Relaxed structures: NaBa3Nb2O9

In NaBa3Nb2O9, one O atom in 18 (next to 2 Nb) was replaced by N or F. All runs used one cell of 30 atoms, in which the atoms and the lattice relaxed.

NaBa3Nb2O9 (P-3m1), relaxed in r2SCAN:
{"group": "P-3m1", "cell": {"a": 5.893, "c": 7.304}, "sites": [["Ba", "1b", 0, 0, 0.5], ["Ba", "2d", "1/3", "2/3", 0.8389], ["Na", "1a", 0, 0, 0], ["Nb", "2d", "1/3", "2/3", 0.3273], ["O", "3f", 0, 0.5, 0.5], ["O", "6i", 0.177, 0.3539, 0.1878]]}

NaBa3Nb2O9 (P-3m1), relaxed in HSE06:
{"group": "P-3m1", "cell": {"a": 5.884, "c": 7.304}, "sites": [["Ba", "1b", 0, 0, 0.5], ["Ba", "2d", "1/3", "2/3", 0.8376], ["Na", "1a", 0, 0, 0], ["Nb", "2d", "1/3", "2/3", 0.3271], ["O", "3f", 0, 0.5, 0.5], ["O", "6i", 0.1777, 0.3553, 0.1893]]}

N substituting for O (next to 2 Nb) in NaBa3Nb2O9 (P-3m1), 1 in 18, relaxed in r2SCAN:
{"group": "C2/m", "cell": {"a": 10.363, "b": 5.882, "c": 14.568, "beta": 90.4}, "sites": [["Ba", "2a", 0, 0, 0], ["Ba", "2c", 0, 0, 0.5], ["Ba", "4i", 0.1601, 0.5, 0.1799], ["Ba", "4i", 0.1684, 0.5, 0.6587], ["N", "2b", 0, 0.5, 0], ["Na", "4i", 0.0014, 0, 0.7501], ["Nb", "4i", 0.1643, 0.5, 0.4132], ["Nb", "4i", 0.1762, 0.5, 0.9153], ["O", "2d", 0, 0.5, 0.5], ["O", "4e", 0.25, 0.25, 0], ["O", "4f", 0.25, 0.25, 0.5], ["O", "4i", 0.1849, 0, 0.6624], ["O", "4i", 0.1917, 0, 0.1692], ["O", "8j", 0.0675, 0.2726, 0.8592], ["O", "8j", 0.0844, 0.2666, 0.3437]]}

N substituting for O (next to 2 Nb) in NaBa3Nb2O9 (P-3m1), 1 in 18, relaxed in PBEsol:
{"group": "C2/m", "cell": {"a": 10.292, "b": 5.845, "c": 14.493, "beta": 90.63}, "sites": [["Ba", "2a", 0, 0, 0], ["Ba", "2c", 0, 0, 0.5], ["Ba", "4i", 0.1582, 0.5, 0.1798], ["Ba", "4i", 0.1694, 0.5, 0.6574], ["N", "2b", 0, 0.5, 0], ["Na", "4i", 0.002, 0, 0.7508], ["Nb", "4i", 0.1636, 0.5, 0.4131], ["Nb", "4i", 0.1748, 0.5, 0.9155], ["O", "2d", 0, 0.5, 0.5], ["O", "4e", 0.25, 0.25, 0], ["O", "4f", 0.25, 0.25, 0.5], ["O", "4i", 0.186, 0, 0.6635], ["O", "4i", 0.1953, 0, 0.1719], ["O", "8j", 0.0634, 0.2713, 0.8608], ["O", "8j", 0.0818, 0.2654, 0.3439]]}

F substituting for O (next to 2 Nb) in NaBa3Nb2O9 (P-3m1), 1 in 18, relaxed in r2SCAN:
{"group": "C2/m", "cell": {"a": 10.273, "b": 5.864, "c": 14.663, "beta": 91.03}, "sites": [["Ba", "2a", 0, 0, 0], ["Ba", "2c", 0, 0, 0.5], ["Ba", "4i", 0.1585, 0.5, 0.175], ["Ba", "4i", 0.1695, 0.5, 0.6631], ["F", "2b", 0, 0.5, 0], ["Na", "4i", 0.0066, 0, 0.7494], ["Nb", "4i", 0.1642, 0.5, 0.4136], ["Nb", "4i", 0.1794, 0.5, 0.9083], ["O", "2d", 0, 0.5, 0.5], ["O", "4e", 0.25, 0.25, 0], ["O", "4f", 0.25, 0.25, 0.5], ["O", "4i", 0.1755, 0, 0.1628], ["O", "4i", 0.1846, 0, 0.659], ["O", "8j", 0.083, 0.265, 0.3447], ["O", "8j", 0.0841, 0.2675, 0.8492]]}

F substituting for O (next to 2 Nb) in NaBa3Nb2O9 (P-3m1), 1 in 18, relaxed in PBEsol:
{"group": "C2/m", "cell": {"a": 10.205, "b": 5.821, "c": 14.593, "beta": 91.25}, "sites": [["Ba", "2a", 0, 0, 0], ["Ba", "2c", 0, 0, 0.5], ["Ba", "4i", 0.1565, 0.5, 0.1757], ["Ba", "4i", 0.1705, 0.5, 0.6621], ["F", "2b", 0, 0.5, 0], ["Na", "4i", 0.0073, 0, 0.7497], ["Nb", "4i", 0.1635, 0.5, 0.414], ["Nb", "4i", 0.1787, 0.5, 0.9085], ["O", "2d", 0, 0.5, 0.5], ["O", "4e", 0.25, 0.25, 0], ["O", "4f", 0.25, 0.25, 0.5], ["O", "4i", 0.1777, 0, 0.1649], ["O", "4i", 0.1862, 0, 0.6605], ["O", "8j", 0.0803, 0.2636, 0.3452], ["O", "8j", 0.0804, 0.2666, 0.8505]]}

F substituting for O (next to 2 Nb) in NaBa3Nb2O9 (P-3m1), 1 in 18, relaxed in HSE06:
{"group": "C2/m", "cell": {"a": 10.28, "b": 5.851, "c": 14.669, "beta": 91.25}, "sites": [["Ba", "2a", 0, 0, 0], ["Ba", "2c", 0, 0, 0.5], ["Ba", "4i", 0.1577, 0.5, 0.1761], ["Ba", "4i", 0.1693, 0.5, 0.6606], ["F", "2b", 0, 0.5, 0], ["Na", "4i", 0.0071, 0, 0.7492], ["Nb", "4i", 0.1639, 0.5, 0.4134], ["Nb", "4i", 0.1794, 0.5, 0.9084], ["O", "2d", 0, 0.5, 0.5], ["O", "4e", 0.25, 0.25, 0], ["O", "4f", 0.25, 0.25, 0.5], ["O", "4i", 0.1767, 0, 0.1619], ["O", "4i", 0.1865, 0, 0.6584], ["O", "8j", 0.0828, 0.2658, 0.3455], ["O", "8j", 0.0843, 0.2684, 0.8501]]}
